Relaxed structures: C4N2H12Br

In C4N2H12Br, a fraction x of the Br atoms was replaced by Cl. Every composition used one cell of 76 atoms with 4 of these sites, and the atoms and the lattice relaxed.

C4N2H12Br (P21/c), relaxed in r2SCAN:
{"group": "P2_1/c", "cell": {"a": 6.041, "b": 12.524, "c": 9.374, "beta": 99.8}, "sites": [["Br", "4e", 0.124, 0.6168, 0.7937], ["C", "4e", 0.2841, 0.1681, 0.4345], ["C", "4e", 0.4149, 0.6301, 0.2179], ["C", "4e", 0.4256, 0.5244, 0.4348], ["C", "4e", 0.4664, 0.2136, 0.3594], ["H", "4e", 0.0556, 0.2236, 0.5593], ["H", "4e", 0.0631, 0.2026, 0.9094], ["H", "4e", 0.1614, 0.1204, 0.3627], ["H", "4e", 0.2713, 0.1878, 0.0546], ["H", "4e", 0.2728, 0.6691, 0.2543], ["H", "4e", 0.3034, 0.578, 0.4713], ["H", "4e", 0.3285, 0.0381, 0.8699], ["H", "4e", 0.3288, 0.035, 0.186], ["H", "4e", 0.347, 0.5665, 0.1424], ["H", "4e", 0.357, 0.1173, 0.5249], ["H", "4e", 0.3973, 0.2242, 0.7824], ["H", "4e", 0.4078, 0.7477, 0.5596], ["N", "4e", 0.1601, 0.2441, 0.9936], ["N", "4e", 0.4409, 0.0866, 0.1528]]}

C4N2H12Br (P21/c), relaxed in PBEsol:
{"group": "P2_1/c", "cell": {"a": 6.09, "b": 12.287, "c": 9.367, "beta": 99.75}, "sites": [["Br", "4e", 0.1143, 0.6169, 0.784], ["C", "4e", 0.2933, 0.1664, 0.4438], ["C", "4e", 0.4173, 0.6323, 0.2185], ["C", "4e", 0.4271, 0.5268, 0.4362], ["C", "4e", 0.4646, 0.2145, 0.3623], ["H", "4e", 0.0624, 0.22, 0.5687], ["H", "4e", 0.0661, 0.2047, 0.9151], ["H", "4e", 0.1741, 0.1122, 0.3758], ["H", "4e", 0.276, 0.1849, 0.0625], ["H", "4e", 0.2804, 0.6757, 0.258], ["H", "4e", 0.3136, 0.5854, 0.4764], ["H", "4e", 0.3181, 0.0344, 0.8718], ["H", "4e", 0.3302, 0.0309, 0.1886], ["H", "4e", 0.3395, 0.5677, 0.1439], ["H", "4e", 0.3763, 0.1175, 0.5362], ["H", "4e", 0.3865, 0.2223, 0.7861], ["H", "4e", 0.4071, 0.7432, 0.5598], ["N", "4e", 0.166, 0.246, 0.0013], ["N", "4e", 0.4393, 0.0861, 0.1542]]}

C16N8H48Br3Cl (P1), relaxed in PBEsol:
76
Lattice="6.0458 0.0238 0.0371 0.0478 12.2378 -0.0001 -1.6434 -0.0065 9.1948" pbc="T T T"
N 0.959 3.073 0.072
H 4.128 1.069 0.231
H 2.219 4.726 0.39
C 4.242 8.146 0.524
C 3.372 0.351 0.605
H 1.532 2.314 0.62
H 2.408 9.249 0.556
H 0.234 3.499 0.71
H 5.563 9.742 0.817
H 4.859 7.477 1.148
H 3.983 11.841 1.202
H 1.865 6.917 1.304
C 3.063 8.725 1.274
N 2.415 1.081 1.438
H 1.699 0.402 1.758
C 2.215 7.704 2.004
H 3.408 9.496 1.987
Cl 5.067 4.654 2.084
H 3.979 2.197 2.245
H 1.315 8.231 2.368
C 3.088 1.655 2.609
Br 0.289 10.795 2.62
H 1.888 3.442 2.658
H 3.593 6.441 2.869
N 2.879 7.127 3.178
H 3.45 0.863 3.298
H 0.441 1.39 3.428
C 2.23 2.656 3.356
H 1.342 5.664 3.425
H -0.294 3.639 3.774
C 1.906 6.42 4.012
H 3.712 8.366 4.032
H 5.015 9.543 3.979
C 1.039 2.056 4.073
H 2.875 3.162 4.096
H 3.046 10.799 4.263
H 1.154 7.154 4.361
N 0.158 3.13 4.584
N 4.273 9.124 4.596
H 1.381 1.455 4.933
H 3.326 5.052 4.871
H 1.568 9.098 5.144
C 3.402 10.202 5.119
H -0.586 2.709 5.195
H 0.725 3.869 5.166
C 2.565 5.779 5.214
H 4.74 8.622 5.397
H 4.018 10.868 5.747
H 3.116 6.538 5.809
C 2.224 9.614 5.866
H 1.031 11.426 5.924
N 1.588 5.067 6.037
H 0.869 5.754 6.334
Br 4.183 1.46 6.632
H 2.575 8.837 6.57
C 1.379 10.628 6.612
H 3.13 3.966 6.894
H 0.478 10.099 6.97
C 2.231 4.511 7.233
Br -0.542 7.55 7.213
H 0.989 2.752 7.27
H 2.77 11.872 7.478
N 2.049 11.194 7.789
H 2.58 5.31 7.921
H 0.48 0.436 8.027
C 1.362 3.516 7.977
H -0.405 4.805 8.108
H -1.162 2.567 8.472
H 4.206 8.823 8.589
H 2.887 9.982 8.641
C 1.091 11.924 8.622
H 2.008 2.977 8.692
C 0.201 4.127 8.733
H 2.247 7.549 8.855
H 0.336 11.205 8.994
N 3.46 9.23 9.209

C8N4H24BrCl (P21), relaxed in PBEsol:
{"group": "P2_1", "cell": {"a": 5.994, "b": 12.182, "c": 9.309, "beta": 99.98}, "sites": [["Br", "2a", 0.1183, 0.6177, 0.5317], ["C", "2a", 0.2863, 0.1658, 0.1944], ["C", "2a", 0.2893, 0.3364, 0.7014], ["C", "2a", 0.4162, 0.6305, 0.9655], ["C", "2a", 0.4189, 0.8682, 0.4642], ["C", "2a", 0.4255, 0.9719, 0.6852], ["C", "2a", 0.4272, 0.5248, 0.1848], ["C", "2a", 0.4598, 0.2864, 0.6179], ["C", "2a", 0.4638, 0.2137, 0.115], ["Cl", "2a", 0.1107, 0.8772, 0.0281], ["H", "2a", 0.049, 0.2216, 0.3158], ["H", "2a", 0.054, 0.2086, 0.6724], ["H", "2a", 0.055, 0.2841, 0.8289], ["H", "2a", 0.0568, 0.2967, 0.16], ["H", "2a", 0.167, 0.1109, 0.125], ["H", "2a", 0.1695, 0.3922, 0.6339], ["H", "2a", 0.2677, 0.1861, 0.8183], ["H", "2a", 0.2682, 0.3159, 0.3117], ["H", "2a", 0.2783, 0.6744, 0.0061], ["H", "2a", 0.2789, 0.8239, 0.5018], ["H", "2a", 0.3096, 0.9122, 0.7235], ["H", "2a", 0.3127, 0.5849, 0.2239], ["H", "2a", 0.3151, 0.0343, 0.6211], ["H", "2a", 0.3151, 0.4629, 0.1211], ["H", "2a", 0.3263, 0.47, 0.4385], ["H", "2a", 0.3282, 0.0264, 0.9421], ["H", "2a", 0.3355, 0.5661, 0.8895], ["H", "2a", 0.3408, 0.9343, 0.3899], ["H", "2a", 0.3682, 0.1172, 0.289], ["H", "2a", 0.3768, 0.2234, 0.5411], ["H", "2a", 0.3772, 0.3846, 0.7946], ["H", "2a", 0.3872, 0.2779, 0.0381], ["H", "2a", 0.4065, 0.7555, 0.8049], ["H", "2a", 0.4102, 0.7427, 0.3044], ["N", "2a", 0.1556, 0.2551, 0.2487], ["N", "2a", 0.1574, 0.2491, 0.7593], ["N", "2a", 0.4369, 0.0829, 0.9073], ["N", "2a", 0.4372, 0.4135, 0.4058]]}

C4N2H12Cl (P21/c), relaxed in r2SCAN:
{"group": "P2_1/c", "cell": {"a": 5.848, "b": 12.327, "c": 9.185, "beta": 100.35}, "sites": [["C", "4e", 0.2714, 0.166, 0.4432], ["C", "4e", 0.4147, 0.6293, 0.2093], ["C", "4e", 0.4236, 0.5243, 0.4325], ["C", "4e", 0.4602, 0.2131, 0.3686], ["Cl", "4e", 0.1285, 0.6216, 0.7868], ["H", "4e", 0.0314, 0.2219, 0.5667], ["H", "4e", 0.0385, 0.2042, 0.9109], ["H", "4e", 0.1481, 0.1156, 0.3692], ["H", "4e", 0.2519, 0.187, 0.0605], ["H", "4e", 0.2703, 0.6703, 0.2467], ["H", "4e", 0.3005, 0.5811, 0.4681], ["H", "4e", 0.3189, 0.0392, 0.8682], ["H", "4e", 0.3254, 0.029, 0.1922], ["H", "4e", 0.3406, 0.5654, 0.1315], ["H", "4e", 0.3474, 0.1161, 0.5376], ["H", "4e", 0.3882, 0.2239, 0.7897], ["H", "4e", 0.4115, 0.7473, 0.5471], ["N", "4e", 0.1381, 0.2451, 0.9992], ["N", "4e", 0.4365, 0.0838, 0.1586]]}

C4N2H12Cl (P21/c), relaxed in PBEsol:
{"group": "P2_1/c", "cell": {"a": 5.914, "b": 12.064, "c": 9.203, "beta": 100.2}, "sites": [["C", "4e", 0.2766, 0.1636, 0.4511], ["C", "4e", 0.4196, 0.6298, 0.2094], ["C", "4e", 0.426, 0.526, 0.4332], ["C", "4e", 0.457, 0.2128, 0.3722], ["Cl", "4e", 0.1188, 0.6231, 0.7757], ["H", "4e", 0.0388, 0.2186, 0.5772], ["H", "4e", 0.0419, 0.2054, 0.918], ["H", "4e", 0.1554, 0.1089, 0.3793], ["H", "4e", 0.258, 0.1847, 0.0684], ["H", "4e", 0.279, 0.6749, 0.2482], ["H", "4e", 0.3096, 0.5876, 0.4703], ["H", "4e", 0.3127, 0.0372, 0.8698], ["H", "4e", 0.3244, 0.0246, 0.1931], ["H", "4e", 0.3388, 0.564, 0.1331], ["H", "4e", 0.3591, 0.1134, 0.546], ["H", "4e", 0.3792, 0.2221, 0.7947], ["H", "4e", 0.4125, 0.7453, 0.5455], ["N", "4e", 0.144, 0.247, 0.0074], ["N", "4e", 0.4339, 0.0828, 0.1599]]}
